Relaxed structures: MoSi2

Films of MoSi2 with (001) faces were cut to different thicknesses. Each has the bulk's composition, and bare surfaces. The in-plane lattice was held at the bulk's, and all atoms relaxed.

MoSi2 (I4/mmm), relaxed in LDA (GPAW):
{"group": "I4/mmm", "cell": {"a": 3.176, "c": 7.782}, "sites": [["Mo", "2a", 0, 0, 0], ["Si", "4e", 0, 0, 0.3352]]}

The (001) surface of MoSi2 (I4/mmm), 3.9 Å film, relaxed in LDA (GPAW):
3
Lattice="3.176 0 0 0 3.176 0 0 0 15.5657" pbc="T T F"
Si 0 0 6.573
Mo 1.588 1.588 7.783
Si 0 0 8.992

The (001) surface of MoSi2 (I4/mmm), 7.8 Å film, relaxed in LDA (GPAW):
6
Lattice="3.176 0 0 0 3.176 0 0 0 19.4567" pbc="T T F"
Si 0 0 6.614
Mo 1.588 1.588 7.811
Si 0 0 9.105
Si 1.588 1.588 10.352
Mo 0 0 11.646
Si 1.588 1.588 12.843

The (001) surface of MoSi2 (I4/mmm), 11.7 Å film, relaxed in LDA (GPAW):
9
Lattice="3.176 0 0 0 3.176 0 0 0 23.3476" pbc="T T F"
Si 0 0 6.604
Mo 1.588 1.588 7.805
Si 0 0 9.085
Si 1.588 1.588 10.377
Mo 0 0 11.674
Si 1.588 1.588 12.97
Si 0 0 14.263
Mo 1.588 1.588 15.542
Si 0 0 16.743

The (001) surface of MoSi2 (I4/mmm), 15.6 Å film, relaxed in LDA (GPAW):
12
Lattice="3.176 0 0 0 3.176 0 0 0 27.2386" pbc="T T F"
Si 0 0 6.596
Mo 1.588 1.588 7.806
Si 0 0 9.079
Si 1.588 1.588 10.369
Mo 0 0 11.671
Si 1.588 1.588 12.95
Si 0 0 14.289
Mo 1.588 1.588 15.568
Si 0 0 16.869
Si 1.588 1.588 18.159
Mo 0 0 19.432
Si 1.588 1.588 20.643
